Cubic Re24Ni4Al from first principles

The starting structure is that of Re24Al5 (I-43m), with the Al on one of its sites replaced by Ni.

VASP relaxed the atoms and the lattice in PBE, with PBE PAW potentials (Al, Ni_pv, Re), a 520 eV cutoff, Gaussian smearing of 0.1 eV and 4×4×4 k-points along the computed cell's own vectors. The spins are collinear and spin–orbit coupling is left out, so no moment has an orbital part. An atom's moment is the part within a sphere round it, so the atoms' moments needn't add up to the cell's.

Computing times, on virtual CPUs of a shared Intel Xeon server
Method | k-points | Work | Runs | Total CPU time
PBE (VASP) | 4×4×4 | 1 cell of 29 atoms, relaxed | 4 | 4.7 h
A total includes any relaxation, mostly from another method's geometry, and further runs for band edges, spin states, other properties or references, whose cells and meshes can differ.

The PBE formation energy is against the pure elements, each relaxed by the same method, and has no fitted corrections. In a test on known compounds, such values lay typically 0.05 eV per atom from measured enthalpies, and over 0.18 in one case of ten. It doesn't show whether the crystal is stable against other compounds.

The crystal is cubic, I-43m (No. 217), with a = 9.542 Å. These and the sites are of the conventional cell, and the computed one has 29 atoms.

Element | Site | Position | Spin moment in PBE (μB)
Al | 2a | 0, 0, 0 | 0.00
Ni | 8c | 0.1548, 0.1548, 0.1548 | 0.00
Re | 24g | 0.1414, 0.1414, 0.4558 | 0.00
Re | 24g | 0.0913, 0.0913, 0.7124 | 0.00

Net spin moment of the 29-atom cell: PBE gives 0.00 μB
Formation energy: PBE gives 0.013 eV/atom
Volume: PBE gives 14.98 Å³ per atom

In PBE the state given has no atom with a moment of 0.1 μB or more, and no gap or one of under 0.1 eV. Its spins started with sizes of 1.5 μB on Ni. The crystal was first relaxed from a start with parallel spins, and two other patterns of signs were then tried at that geometry. Both ended with much the same moments as the first. An order that wasn't tried may lie lower. The relaxation kept the symmetry of the atoms and their starting spins. Any distortions of under 0.02 Å were then averaged out.